Crystal record: NiGe2 (Fm-3m)

This crystal was modelled from CoSi2 (Fm-3m) by replacing Co by Ni, then replacing Si by Ge.

Method
GPAW relaxed the cell in PBEsol, with GPAW's PBE PAW data sets, plane waves to 600 eV, Gaussian smearing of 0.1 eV. A copy was also relaxed with the machine-learned potential PET-OMat-S, r2SCAN (VASP) and LDA (Quantum ESPRESSO).

Computing times, on virtual CPUs of a shared Intel Xeon server
Method | k-points | One run
PBEsol (GPAW) | 11×11×11 | 33 s on 2 CPUs
LDA (Quantum ESPRESSO) | 11×11×11 | not given
r2SCAN (VASP) | 11×11×11 | not given
PET-OMat-S | n/a | under 1 s on 1 CPU
One run is the wall time to compute the 3-atom cell from scratch, at fixed geometry with those k-points, plus any analysis of its bands, orbitals and charges, which differs between methods.

The properties listed below are for a state with no moment on Ni. The density of states is a broadened average over interpolated bands, and can be 20% or more from the value at the Fermi level itself.

Structure
data_NiGe2
_symmetry_space_group_name_H-M 'Fm-3m'
_symmetry_Int_Tables_number 225
_cell_length_a 5.668
_cell_length_b 5.668
_cell_length_c 5.668
_cell_angle_alpha 90
_cell_angle_beta 90
_cell_angle_gamma 90
loop_
_atom_site_label
_atom_site_fract_x
_atom_site_fract_y
_atom_site_fract_z
Ge1 0.25 0.25 0.25
Ni1 0 0 0

Properties
Property | PBEsol | PET-OMat-S | r2SCAN | LDA
Formation energy (eV/atom) | −0.242 | −0.172 | −0.120 | −0.231
Volume per atom (Å³) | 15.17 | 15.65 | 15.28 | 14.75
Bulk modulus (GPa) | 126 | 108 | 123 | 134
Density of states at E_F (states/eV per atom) | 0.37 | n/a | 0.34 | 0.36
Shear modulus (GPa) | 36 | 24 | 36 | 36
Debye temperature from elasticity (K) | 296 | 247 | 300 | 298
Highest phonon at Γ (cm⁻¹) | 210 | 199 | 204 | n/a

It has no band gap in PBEsol.

Experiment
A sample of this composition has been made, with a cell that fits Cmce (Takizawa et al., 2000).

Stability
At 0 K, PBEsol finds no imaginary vibration at the zone centre.